Relaxed structures: HCoO2

One point defect at a time was put into HCoO2: H vacancy; O vacancy; Co vacancy. The perfect cell has 64 atoms. Its lattice was held, and the atoms relaxed.

A neutral H vacancy in HCoO2 (R-3m), 64-atom cell, spin-polarized, relaxed in r2SCAN (doubtful: the cell's symmetry or starting geometry may have kept it from a lower structure):
{"group": "R-3m", "cell": {"a": 11.39, "c": 12.919}, "sites": [["Co", "3b", 0, 0, 0.5], ["Co", "9d", 0, 0.5, 0.5], ["Co", "18g", 0, 0.2511, 0.5], ["Co", "18h", 0.0823, 0.1646, 0.1663], ["H", "9e", 0, 0.5, 0], ["H", "18f", 0, 0.2495, 0], ["H", "18h", 0.0832, 0.1664, 0.6608], ["O", "6c", 0, 0, 0.0985], ["O", "18h", 0.0001, 0.5001, 0.0928], ["O", "18h", 0.0834, 0.1668, 0.5734], ["O", "18h", 0.0834, 0.1669, 0.7597], ["O", "36i", 0.0003, 0.2499, 0.9072]]}

A neutral H vacancy in HCoO2 (R-3m), 64-atom cell, spin-polarized, relaxed in PBEsol (doubtful: the cell's symmetry or starting geometry may have kept it from a lower structure):
{"group": "R-3m", "cell": {"a": 11.39, "c": 12.866}, "sites": [["Co", "3b", 0, 0, 0.5], ["Co", "9d", 0, 0.5, 0.5], ["Co", "18g", 0, 0.2506, 0.5], ["Co", "18h", 0.0824, 0.1648, 0.1671], ["H", "9e", 0, 0.5, 0], ["H", "18f", 0, 0.2483, 0], ["H", "18h", 0.0837, 0.1673, 0.6649], ["O", "6c", 0, 0, 0.1001], ["O", "18h", 0.0007, 0.5004, 0.0934], ["O", "18h", 0.0836, 0.1671, 0.5726], ["O", "18h", 0.0838, 0.1675, 0.7593], ["O", "36i", 0.0002, 0.2492, 0.9062]]}

A neutral H vacancy in HCoO2 (R-3m), 64-atom cell, spin-polarized, relaxed in r2SCAN+rVV10 (doubtful: the cell's symmetry or starting geometry may have kept it from a lower structure):
{"group": "R-3m", "cell": {"a": 11.355, "c": 12.909}, "sites": [["Co", "3a", 0, 0, 0], ["Co", "9e", 0, 0.5, 0], ["Co", "18f", 0, 0.2509, 0], ["Co", "18h", 0.0824, 0.1647, 0.6663], ["H", "9d", 0, 0.5, 0.5], ["H", "18g", 0, 0.2493, 0.5], ["H", "18h", 0.0833, 0.1665, 0.1619], ["O", "6c", 0, 0, 0.4019], ["O", "18h", 0.0001, 0.5001, 0.5927], ["O", "18h", 0.0834, 0.1668, 0.0736], ["O", "18h", 0.0835, 0.1669, 0.2594], ["O", "36i", 0.0003, 0.2498, 0.4073]]}

A neutral Co vacancy in HCoO2 (R-3m), 64-atom cell, spin-polarized, relaxed in r2SCAN (doubtful: the cell's symmetry or starting geometry may have kept it from a lower structure):
{"group": "R-3m", "cell": {"a": 11.39, "c": 12.919}, "sites": [["Co", "9e", 0, 0.5, 0], ["Co", "18f", 0, 0.2483, 0], ["Co", "18h", 0.0831, 0.1662, 0.6654], ["H", "3b", 0, 0, 0.5], ["H", "9d", 0, 0.5, 0.5], ["H", "18g", 0, 0.253, 0.5], ["H", "18h", 0.0873, 0.1747, 0.1542], ["O", "6c", 0, 0, 0.4081], ["O", "18h", 0.0001, 0.5001, 0.4074], ["O", "18h", 0.0827, 0.1654, 0.2635], ["O", "18h", 0.0908, 0.1816, 0.074], ["O", "36i", 0.0004, 0.2519, 0.4073]]}

A neutral Co vacancy in HCoO2 (R-3m), 64-atom cell, spin-polarized, relaxed in PBEsol (doubtful):
{"group": "R-3m", "cell": {"a": 11.39, "c": 12.866}, "sites": [["Co", "9e", 0, 0.5, 0], ["Co", "18f", 0, 0.2483, 0], ["Co", "18h", 0.0831, 0.1663, 0.6655], ["H", "3b", 0, 0, 0.5], ["H", "9d", 0, 0.5, 0.5], ["H", "18g", 0, 0.252, 0.5], ["H", "18h", 0.088, 0.176, 0.1549], ["O", "6c", 0, 0, 0.4072], ["O", "18h", 0.0006, 0.5003, 0.4065], ["O", "18h", 0.0829, 0.1658, 0.2643], ["O", "18h", 0.0897, 0.1794, 0.0734], ["O", "36i", 0.0005, 0.2513, 0.4066]]}

A neutral Co vacancy in HCoO2 (R-3m), 64-atom cell, spin-polarized, relaxed in r2SCAN+rVV10 (doubtful: the cell's symmetry or starting geometry may have kept it from a lower structure):
{"group": "R-3m", "cell": {"a": 11.355, "c": 12.909}, "sites": [["Co", "9e", 0, 0.5, 0], ["Co", "18f", 0, 0.2481, 0], ["Co", "18h", 0.0831, 0.1663, 0.6655], ["H", "3b", 0, 0, 0.5], ["H", "9d", 0, 0.5, 0.5], ["H", "18g", 0, 0.2529, 0.5], ["H", "18h", 0.0871, 0.1741, 0.1547], ["O", "6c", 0, 0, 0.4081], ["O", "18h", 0, 0.5, 0.4075], ["O", "18h", 0.0827, 0.1655, 0.2632], ["O", "18h", 0.0904, 0.1807, 0.0742], ["O", "36i", 0.0003, 0.2518, 0.4074]]}
